Relaxed structures: Ni6InSb

In Ni6InSb, every Ni atom was replaced by Fe, Co or Pt. Each began in the structure of Ni6InSb, and the atoms and the lattice relaxed within its symmetry.

Ni6InSb (P4/mmm), relaxed in PBEsol:
{"group": "P4/mmm", "cell": {"a": 3.677, "c": 7.352}, "sites": [["In", "1c", 0.5, 0.5, 0], ["Ni", "1a", 0, 0, 0], ["Ni", "1b", 0, 0, 0.5], ["Ni", "4i", 0, 0.5, 0.2538], ["Sb", "1d", 0.5, 0.5, 0.5]]}

Co6InSb (P4/mmm), spin-polarized, relaxed in PBEsol:
{"group": "P4/mmm", "cell": {"a": 3.675, "c": 7.33}, "sites": [["Co", "1a", 0, 0, 0], ["Co", "1b", 0, 0, 0.5], ["Co", "4i", 0, 0.5, 0.2525], ["In", "1c", 0.5, 0.5, 0], ["Sb", "1d", 0.5, 0.5, 0.5]]}

Pt6InSb (P4/mmm), relaxed in r2SCAN:
{"group": "P4/mmm", "cell": {"a": 4.027, "c": 8.069}, "sites": [["In", "1c", 0.5, 0.5, 0], ["Pt", "1a", 0, 0, 0], ["Pt", "1b", 0, 0, 0.5], ["Pt", "4i", 0, 0.5, 0.2502], ["Sb", "1d", 0.5, 0.5, 0.5]]}

Pt6InSb (P4/mmm), relaxed in PBEsol:
{"group": "P4/mmm", "cell": {"a": 4.008, "c": 8.023}, "sites": [["In", "1c", 0.5, 0.5, 0], ["Pt", "1a", 0, 0, 0], ["Pt", "1b", 0, 0, 0.5], ["Pt", "4i", 0, 0.5, 0.2501], ["Sb", "1d", 0.5, 0.5, 0.5]]}

Pt6InSb (P4/mmm), held on the lattice of Ni6InSb, relaxed in r2SCAN:
{"group": "P4/mmm", "cell": {"a": 3.69, "c": 7.377}, "sites": [["In", "1c", 0.5, 0.5, 0], ["Pt", "1a", 0, 0, 0], ["Pt", "1b", 0, 0, 0.5], ["Pt", "4i", 0, 0.5, 0.2503], ["Sb", "1d", 0.5, 0.5, 0.5]]}

Pt6InSb (P4/mmm), held on the lattice of Ni6InSb, relaxed in PBEsol:
{"group": "P4/mmm", "cell": {"a": 3.677, "c": 7.352}, "sites": [["In", "1c", 0.5, 0.5, 0], ["Pt", "1a", 0, 0, 0], ["Pt", "1b", 0, 0, 0.5], ["Pt", "4i", 0, 0.5, 0.2502], ["Sb", "1d", 0.5, 0.5, 0.5]]}
